Computed properties of V3MoC4 (Amm2)

This crystal was derived from W3MoC4 (Amm2; itself made from WC by substitution) by replacing W by V.

We optimised the atoms and lattice with plane-wave PBE in VASP, keeping the symmetry. For comparison we relaxed it with the machine-learned potential SevenNet-0.

Computing times, on virtual CPUs of a shared server
Method | k-points | One run
PBE (VASP) | 12×7×7 | not given
r2SCAN (GPAW) | 12×7×7 | 6.6 min on 6 CPUs
SevenNet-0 | n/a | under 1 s on 1 CPU
One run is the wall time to compute the 8-atom cell from scratch, at fixed geometry with those k-points, plus any analysis of its bands, orbitals and charges, which differs between methods.

The density of states is a broadened average over interpolated bands, and can be 20% or more from the value at the Fermi level itself. The formation energy's elemental references include diamond-cubic C.

Orthorhombic, Amm2 (No. 38), with a = 2.861 Å, b = 5.425 Å, c = 9.885 Å
C 4d (0, 0.246, 0.165), 4e (1/2, 0.248, 0.418)
Mo 2b (1/2, 0, 0.750)
V 2a (0, 0, 0.001), 2b (1/2, 0, 0.251), 2a (0, 0, 0.498)

Property | Method and value
Formation energy (eV/atom) | PBE gives −0.141, SevenNet-0 gives −0.340
Volume per atom (Å³) | PBE gives 9.59, SevenNet-0 gives 9.45
Bulk modulus (GPa) | SevenNet-0 gives 338
Density of states at E_F (states/eV per atom) | PBE gives 0.95

It has no band gap in PBE, and the states at the Fermi level are mainly V d.

At 0 K, SevenNet-0 finds no imaginary vibration in a supercell of 16 atoms.